Computed properties of MgSn2S3 (Immm)

MgSn2S3 was built from MgPb2S3 (Immm; itself made from PbS by substitution) by replacing Pb by Sn.

The geometry is from HSE06 (VASP, 450 eV cutoff) under symmetry constraints. Values from r2SCAN (VASP), the machine-learned potential PET-OMAD-S and r2SCAN+rVV10 (VASP) follow a separate relaxation.

Computing times, on virtual CPUs of a shared Intel Xeon server
Method | k-points | One run
HSE06 (VASP) | 4×4×4 | 6.4 min on 8 CPUs
r2SCAN (VASP) | 6×6×6 | 1.9 min on 1 CPU
r2SCAN+rVV10 (VASP) | 6×6×6 | 1.9 min on 1 CPU
SCAN+rVV10 (VASP) | 6×6×6 | 2.8 min on 1 CPU
B1WC (VASP) | 4×4×4 | 3.3 min on 8 CPUs
PET-OMAD-S | n/a | under 1 s on 1 CPU
One run is the wall time to compute the 6-atom cell from scratch, at fixed geometry with those k-points, plus any analysis of its bands, orbitals and charges, which differs between methods. Semilocal runs correct the energies, forces and stresses of HSE06 (VASP) for a coarse k-mesh, and a single run's time leaves them out.

A machine-learned potential finds that this structure, once disturbed, distorts and gains at least 19 meV per atom. The formation energy's elemental references include the S8 molecule. The HSE06 k-mesh is coarse, which can put its gap about 0.05 eV off.

data_MgSn2S3
_symmetry_space_group_name_H-M 'Immm'
_symmetry_Int_Tables_number 71
_cell_length_a 3.915
_cell_length_b 5.693
_cell_length_c 12.094
_cell_angle_alpha 90
_cell_angle_beta 90
_cell_angle_gamma 90
loop_
_atom_site_label
_atom_site_fract_x
_atom_site_fract_y
_atom_site_fract_z
Mg1 0 0 0
S1 0.5 0 0.1446
S2 0 0.5 0
Sn1 0 0 0.3354

Mg has 6 S at 2.62 to 2.85 Å; Sn has 6 S at 2.79 to 3.03 Å.

Property | Method and value
Band gap (eV) | HSE06 gives 0.39, r2SCAN gives 0.20, r2SCAN+rVV10 gives 0.13
Formation energy (eV/atom) | HSE06 gives −0.684, r2SCAN gives −0.764, PET-OMAD-S gives −0.763
Volume per atom (Å³) | HSE06 gives 22.46, r2SCAN gives 22.53, PET-OMAD-S gives 21.77, r2SCAN+rVV10 gives 22.18
Highest TO phonon at Γ (cm⁻¹) | PET-OMAD-S gives 243

In HSE06 the conduction edge is mainly Sn p and S s.

At 0 K, PBEsol in the program Quantum ESPRESSO finds it unstable against strain, though PBEsol in the program VASP finds no imaginary vibration at the zone centre.